Crystal record: ScHg3C (Pm-3m)

This crystal was derived from ScAg3C (Pm-3m; itself made from ScRu3C by substitution) by replacing Ag by Hg.

How was it computed?
We optimised the atoms and lattice with plane-wave LDA in VASP, keeping the symmetry. For comparison we relaxed it with the machine-learned potential PET-OMat-S, SCAN (VASP) and PBE (GPAW).

Computing times, on virtual CPUs of a shared server
Method | k-points | One run
LDA (VASP) | 8×8×8 | not given
PBE (GPAW) | 8×8×8 | 86 s on 2 CPUs
SCAN (VASP) | 8×8×8 | not given
PET-OMat-S | n/a | under 1 s on 1 CPU
One run is the wall time to compute the 5-atom cell from scratch, at fixed geometry with those k-points, plus any analysis of its bands, orbitals and charges, which differs between methods.

A machine-learned potential finds that this structure, once disturbed, distorts and gains at least 587 meV per atom. The density of states is a broadened average over interpolated bands, and can be 20% or more from the value at the Fermi level itself. The formation energy's elemental references include diamond-cubic C.

Where are the atoms?
The crystal is cubic, Pm-3m (No. 221), with a = 4.584 Å. Its sites are C 1b (1/2, 1/2, 1/2); Sc 1a (0, 0, 0); Hg 3c (0, 1/2, 1/2).

What does the calculation predict?
Property | LDA | PET-OMat-S | SCAN | PBE
Formation energy (eV/atom) | 0.835 | 0.908 | n/a | 0.876
Volume per atom (Å³) | 19.26 | 20.79 | 20.10 | 21.03
Bulk modulus (GPa) | 87 | n/a | n/a | n/a
Density of states at E_F (states/eV per atom) | 0.55 | n/a | 0.48 | 0.59
Shear modulus (GPa) | 14 | n/a | n/a | n/a
Highest phonon at Γ (cm⁻¹) | 330 | 264 | n/a | n/a

It has no band gap in LDA. Local-orbital PBEsol in the program SIESTA disagrees on the formation energy, giving 0.538 eV/atom.

What is known of its stability?
At 0 K, LDA finds it unstable, with imaginary vibration at the zone centre (down to 55i cm⁻¹). In LDA it is unstable against its elements.